Relaxed structures: YClBr2

In YClBr2, one Br atom in 16 was replaced by Se or Te. All runs used one cell of 32 atoms, in which the atoms and the lattice relaxed.

Se substituting for Br in YClBr2 (C2/m), 1 in 16, spin-polarized, relaxed in r2SCAN+D3(BJ):
32
Lattice="-5.9209 6.0094 6.3048 -5.9067 -5.9685 6.2788 8.2946 -5.9851 6.3332" pbc="T T T"
Br -3.6 -3.894 4.715
Br -0.047 -2.032 4.738
Br 3.517 -3.914 4.763
Cl -3.373 0.016 4.863
Y -5.9 -4.01 6.295
Y 1.186 -3.997 6.307
Y -2.365 -1.947 6.299
Y -2.365 1.996 6.324
Y -5.915 4.023 6.303
Cl -4.956 -5.989 7.764
Cl 2.112 -5.954 7.809
Cl -1.371 0.021 7.769
Br -1.129 -3.901 7.87
Br 6.001 -3.894 7.94
Br -4.664 -2.074 7.896
Br 2.426 -2.05 7.884
Br -4.698 2.086 7.893
Se -5.918 -3.958 10.988
Br 1.145 -3.902 11.049
Br -9.495 -2.026 11.014
Br 1.162 -8.042 11.053
Cl -2.082 -5.968 11.098
Br -2.373 -1.968 11.076
Cl -5.674 0.044 11.101
Cl 1.439 0.022 11.156
Y -1.155 -7.929 12.613
Y -1.184 -3.98 12.591
Y -4.739 -1.922 12.597
Cl -0.253 -5.945 14.104
Br -3.563 -3.97 14.088
Br 0.055 -2.053 14.194
Br -7.048 -2.011 14.182

Se substituting for Br in YClBr2 (C2/m), 1 in 16, spin-polarized, relaxed in rVV10:
32
Lattice="-5.9368 6.0213 6.2141 -5.9277 -5.9728 6.1764 8.274 -5.9831 6.1887" pbc="T T T"
Br 3.53 -3.95 4.645
Br -3.602 -3.925 4.598
Br -0.044 -1.983 4.623
Cl -3.423 0.019 4.736
Y -5.916 -4.023 6.196
Y 1.169 -3.994 6.192
Y -2.387 -1.938 6.192
Y -2.371 2.005 6.197
Y -5.932 4.026 6.217
Cl -4.937 -6.002 7.673
Cl 2.111 -5.966 7.695
Cl -1.378 0.029 7.683
Br -1.173 -3.938 7.761
Br 5.98 -3.922 7.839
Br -4.709 -2.041 7.808
Br 2.388 -2.007 7.772
Br -4.723 2.054 7.799
Br 1.142 -8.011 10.811
Se -5.92 -4.007 10.772
Br 1.127 -3.937 10.812
Br -9.521 -1.975 10.804
Br -2.386 -1.916 10.839
Cl -2.144 -5.971 10.856
Cl 1.368 0.033 10.914
Cl -5.744 0.077 10.862
Y -4.79 -1.907 12.349
Y -1.189 -7.924 12.393
Y -1.227 -3.971 12.357
Cl -0.265 -5.932 13.894
Br -3.64 -4.002 13.854
Br -7.107 -1.967 13.966
Br -0.009 -2.007 13.97

Te substituting for Br in YClBr2 (C2/m), 1 in 16, spin-polarized, relaxed in r2SCAN+D3(BJ):
32
Lattice="-5.907 6.0125 6.3615 -5.9337 -5.9827 6.3072 8.3202 -5.9508 6.3974" pbc="T T T"
Br -3.613 -3.889 4.743
Br 3.495 -3.852 4.812
Br -0.085 -2.055 4.788
Cl -3.408 0.018 4.946
Y 1.185 -3.967 6.389
Y -2.398 -1.954 6.36
Y -2.37 1.99 6.405
Cl -4.958 -6.008 7.72
Cl 2.119 -5.908 7.906
Br -1.14 -3.883 7.947
Br -4.726 -2.086 7.913
Br 2.431 -2 7.941
Cl -1.416 0 7.857
Br 6.005 -3.885 7.957
Br -4.704 2.114 7.961
Te -5.8 -4.098 10.954
Br 1.135 -8.019 11.12
Br 1.169 -3.876 11.143
Br -9.509 -2.075 11.071
Cl -2.074 -5.913 11.204
Br -2.325 -1.905 11.227
Cl -5.632 0.062 11.246
Cl 1.472 0.055 11.238
Y 2.381 -9.975 12.679
Y -1.175 -7.903 12.696
Y -1.144 -3.945 12.711
Y 2.415 -1.932 12.715
Y -4.691 -1.89 12.757
Cl -0.236 -5.942 14.199
Br -3.482 -3.907 14.266
Br -7.046 -2.031 14.273
Br 0.117 -2.03 14.312

Te substituting for Br in YClBr2 (C2/m), 1 in 16, spin-polarized, relaxed in rVV10:
32
Lattice="-5.9096 6.0268 6.2667 -5.9434 -5.9798 6.1903 8.3107 -5.9391 6.2655" pbc="T T T"
Br -3.595 -3.913 4.622
Br 3.516 -3.875 4.69
Br -0.074 -2.004 4.666
Cl -3.436 0.03 4.815
Y 1.179 -3.957 6.273
Y -2.408 -1.94 6.254
Y -2.364 2.009 6.284
Cl -4.928 -6.019 7.605
Cl 2.138 -5.905 7.794
Br -1.17 -3.911 7.841
Br -4.763 -2.051 7.821
Br 2.399 -1.947 7.832
Cl -1.407 0.015 7.77
Br 5.986 -3.914 7.852
Br -4.724 2.084 7.862
Te -5.773 -4.129 10.74
Br -9.507 -2.021 10.832
Br 1.141 -7.965 10.876
Br 1.173 -3.899 10.904
Cl -2.113 -5.899 10.957
Br -2.323 -1.848 10.983
Cl -5.671 0.098 11.005
Cl 1.426 0.08 10.995
Y 2.366 -9.969 12.43
Y -1.188 -7.885 12.47
Y -1.164 -3.923 12.477
Y -4.715 -1.866 12.523
Y 2.4 -1.917 12.48
Cl -0.228 -5.919 13.987
Br -3.524 -3.919 14.046
Br -7.09 -1.966 14.052
Br 0.079 -1.97 14.088
